Relaxed structures: Ga6P3As2Sb

In Ga6P3As2Sb, every Ga atom was replaced by Al or In. Each began in the structure of Ga6P3As2Sb, and the atoms and the lattice relaxed within its symmetry.

Ga6P3As2Sb (P3m1), relaxed in rSCAN (GPAW):
{"group": "P3m1", "cell": {"a": 3.982, "c": 19.741}, "sites": [["As", "1a", 0, 0, 0.4624], ["As", "1c", "2/3", "1/3", 0.9487], ["Ga", "1a", 0, 0, 0.3375], ["Ga", "1a", 0, 0, 0.6644], ["Ga", "1a", 0, 0, 0.9912], ["Ga", "1c", "2/3", "1/3", 0.1792], ["Ga", "1c", "2/3", "1/3", 0.5053], ["Ga", "1c", "2/3", "1/3", 0.8235], ["P", "1a", 0, 0, 0.7855], ["P", "1c", "2/3", "1/3", 0.2994], ["P", "1c", "2/3", "1/3", 0.6261], ["Sb", "1a", 0, 0, 0.1248]]}

Ga6P3As2Sb (P3m1), relaxed in PW91 (SIESTA):
{"group": "P3m1", "cell": {"a": 4.049, "c": 20.051}, "sites": [["As", "1a", 0, 0, 0.4631], ["As", "1c", "2/3", "1/3", 0.9478], ["Ga", "1a", 0, 0, 0.3381], ["Ga", "1a", 0, 0, 0.664], ["Ga", "1a", 0, 0, 0.9901], ["Ga", "1c", "2/3", "1/3", 0.1807], ["Ga", "1c", "2/3", "1/3", 0.5061], ["Ga", "1c", "2/3", "1/3", 0.8219], ["P", "1a", 0, 0, 0.7849], ["P", "1c", "2/3", "1/3", 0.3001], ["P", "1c", "2/3", "1/3", 0.6264], ["Sb", "1a", 0, 0, 0.1247]]}

Al6P3As2Sb (P3m1), relaxed in rSCAN (GPAW):
{"group": "P3m1", "cell": {"a": 3.986, "c": 19.728}, "sites": [["Al", "1a", 0, 0, 0.338], ["Al", "1a", 0, 0, 0.6642], ["Al", "1a", 0, 0, 0.9898], ["Al", "1c", "2/3", "1/3", 0.1804], ["Al", "1c", "2/3", "1/3", 0.5058], ["Al", "1c", "2/3", "1/3", 0.8226], ["As", "1a", 0, 0, 0.463], ["As", "1c", "2/3", "1/3", 0.9477], ["P", "1a", 0, 0, 0.7851], ["P", "1c", "2/3", "1/3", 0.3008], ["P", "1c", "2/3", "1/3", 0.6264], ["Sb", "1a", 0, 0, 0.1241]]}

Al6P3As2Sb (P3m1), relaxed in PW91 (SIESTA):
{"group": "P3m1", "cell": {"a": 4.039, "c": 19.967}, "sites": [["Al", "1a", 0, 0, 0.3378], ["Al", "1a", 0, 0, 0.6641], ["Al", "1a", 0, 0, 0.99], ["Al", "1c", "2/3", "1/3", 0.1805], ["Al", "1c", "2/3", "1/3", 0.5058], ["Al", "1c", "2/3", "1/3", 0.8223], ["As", "1a", 0, 0, 0.463], ["As", "1c", "2/3", "1/3", 0.9476], ["P", "1a", 0, 0, 0.785], ["P", "1c", "2/3", "1/3", 0.3008], ["P", "1c", "2/3", "1/3", 0.6265], ["Sb", "1a", 0, 0, 0.1245]]}

In6P3As2Sb (P3m1), relaxed in rSCAN (GPAW):
{"group": "P3m1", "cell": {"a": 4.279, "c": 21.191}, "sites": [["As", "1a", 0, 0, 0.4626], ["As", "1c", "2/3", "1/3", 0.9483], ["In", "1a", 0, 0, 0.3378], ["In", "1a", 0, 0, 0.6642], ["In", "1a", 0, 0, 0.9907], ["In", "1c", "2/3", "1/3", 0.1799], ["In", "1c", "2/3", "1/3", 0.5055], ["In", "1c", "2/3", "1/3", 0.823], ["P", "1a", 0, 0, 0.7856], ["P", "1c", "2/3", "1/3", 0.3], ["P", "1c", "2/3", "1/3", 0.6265], ["Sb", "1a", 0, 0, 0.1241]]}

In6P3As2Sb (P3m1), relaxed in PW91 (SIESTA):
{"group": "P3m1", "cell": {"a": 4.356, "c": 21.537}, "sites": [["As", "1a", 0, 0, 0.463], ["As", "1c", "2/3", "1/3", 0.948], ["In", "1a", 0, 0, 0.3381], ["In", "1a", 0, 0, 0.664], ["In", "1a", 0, 0, 0.9903], ["In", "1c", "2/3", "1/3", 0.18], ["In", "1c", "2/3", "1/3", 0.5057], ["In", "1c", "2/3", "1/3", 0.8224], ["P", "1a", 0, 0, 0.7855], ["P", "1c", "2/3", "1/3", 0.3002], ["P", "1c", "2/3", "1/3", 0.6267], ["Sb", "1a", 0, 0, 0.1241]]}

Al6P3As2Sb (P3m1), held on the lattice of Ga6P3As2Sb, relaxed in PBE (Quantum ESPRESSO):
{"group": "P3m1", "cell": {"a": 4.02, "c": 19.929}, "sites": [["Al", "1a", 0, 0, 0.3378], ["Al", "1a", 0, 0, 0.6642], ["Al", "1a", 0, 0, 0.99], ["Al", "1c", "2/3", "1/3", 0.1807], ["Al", "1c", "2/3", "1/3", 0.5061], ["Al", "1c", "2/3", "1/3", 0.8221], ["As", "1a", 0, 0, 0.4631], ["As", "1c", "2/3", "1/3", 0.9474], ["P", "1a", 0, 0, 0.7848], ["P", "1c", "2/3", "1/3", 0.3008], ["P", "1c", "2/3", "1/3", 0.6266], ["Sb", "1a", 0, 0, 0.1244]]}

Al6P3As2Sb (P3m1), held on the lattice of Ga6P3As2Sb, relaxed in rSCAN (GPAW):
{"group": "P3m1", "cell": {"a": 3.982, "c": 19.741}, "sites": [["Al", "1a", 0, 0, 0.338], ["Al", "1a", 0, 0, 0.6643], ["Al", "1a", 0, 0, 0.9899], ["Al", "1c", "2/3", "1/3", 0.1805], ["Al", "1c", "2/3", "1/3", 0.5058], ["Al", "1c", "2/3", "1/3", 0.8226], ["As", "1a", 0, 0, 0.463], ["As", "1c", "2/3", "1/3", 0.9476], ["P", "1a", 0, 0, 0.7851], ["P", "1c", "2/3", "1/3", 0.3008], ["P", "1c", "2/3", "1/3", 0.6264], ["Sb", "1a", 0, 0, 0.1241]]}

Al6P3As2Sb (P3m1), held on the lattice of Ga6P3As2Sb, relaxed in PW91 (SIESTA):
{"group": "P3m1", "cell": {"a": 4.049, "c": 20.049}, "sites": [["Al", "1a", 0, 0, 0.3378], ["Al", "1a", 0, 0, 0.6642], ["Al", "1a", 0, 0, 0.9901], ["Al", "1c", "2/3", "1/3", 0.1804], ["Al", "1c", "2/3", "1/3", 0.5059], ["Al", "1c", "2/3", "1/3", 0.8224], ["As", "1a", 0, 0, 0.463], ["As", "1c", "2/3", "1/3", 0.9476], ["P", "1a", 0, 0, 0.7849], ["P", "1c", "2/3", "1/3", 0.3007], ["P", "1c", "2/3", "1/3", 0.6264], ["Sb", "1a", 0, 0, 0.1245]]}
